Relaxed structures: ZrPtSi2

Films of ZrPtSi2 were cut with (010), (100) or (110) faces. Each has the bulk's composition, and bare surfaces. Indices refer to the conventional cell of the ordered crystal (Pmn21). The in-plane lattice was held at the bulk's, and all atoms relaxed.

The (010) surface of ZrPtSi2 (Pmn21), 11.6 Å film, relaxed in PBE (VASP):
16
Lattice="5.3497 0 0 0 4.0914 0 0 0 23.5827" pbc="T T F"
Si 3.468 2.046 6.552
Zr 0.759 2.046 6.826
Pt 4.427 0 7.889
Si 2.052 0 8.094
Si 4.595 2.046 9.33
Pt 1.73 2.046 9.597
Si 0.841 0 10.657
Zr 3.526 0 11.011
Zr 0.852 2.046 12.572
Si 3.516 2.046 12.926
Pt 4.404 0 13.986
Si 1.92 0 14.253
Si 4.727 2.046 15.489
Pt 1.752 2.046 15.694
Zr 3.434 0 16.757
Si 0.794 0 17.031

The (100) surface of ZrPtSi2 (Pmn21), 12.3 Å film, relaxed in PBE (VASP):
24
Lattice="5.8222 0 0 0 5.3497 0 0 0 23.2346" pbc="T T F"
Si 4.392 3.417 6.414
Si 0.772 4.732 6.422
Pt 0.563 1.902 6.548
Zr 3.459 0.714 6.78
Zr 2.365 3.395 8.491
Si 1.482 0.697 8.558
Si 4.962 2.022 8.555
Pt 5.207 4.544 8.61
Zr 3.437 0.743 10.597
Pt 0.611 1.916 10.57
Si 4.257 3.417 10.612
Si 0.904 4.598 10.608
Si 1.565 0.743 12.622
Si 4.918 1.924 12.627
Zr 2.385 3.418 12.637
Pt 5.211 4.591 12.665
Pt 0.615 1.869 14.625
Zr 3.458 0.72 14.744
Si 4.34 3.371 14.676
Si 0.86 4.697 14.679
Zr 2.364 3.389 16.454
Pt 5.259 4.577 16.686
Si 1.43 0.743 16.821
Si 5.05 2.057 16.812

The (110) surface of ZrPtSi2 (Pmn21), 10.0 Å film, relaxed in PBE (VASP):
24
Lattice="5.3497 0 0 0 7.116 0 0 0 22.3842" pbc="T T F"
Si 2.105 3.146 6.687
Pt 4.669 3.052 6.754
Si 3.485 5.188 7.24
Zr 0.782 5.553 7.597
Si 0.698 1.178 7.705
Zr 3.371 0.565 8.375
Si 4.595 2.936 9.141
Pt 1.803 2.965 9.173
Si 2.054 5.36 9.887
Pt 4.475 5.252 10
Zr 0.701 0.659 10.641
Si 3.359 0.123 11.069
Si 0.684 3.362 11.315
Zr 3.376 2.825 11.743
Pt 1.8 5.349 12.384
Si 4.728 5.24 12.497
Si 1.92 0.549 13.243
Pt 4.478 0.52 13.211
Zr 0.697 2.92 14.009
Si 3.373 2.306 14.68
Zr 3.457 5.048 14.787
Si 0.81 5.413 15.145
Pt 1.995 0.432 15.63
Si 4.78 0.339 15.697
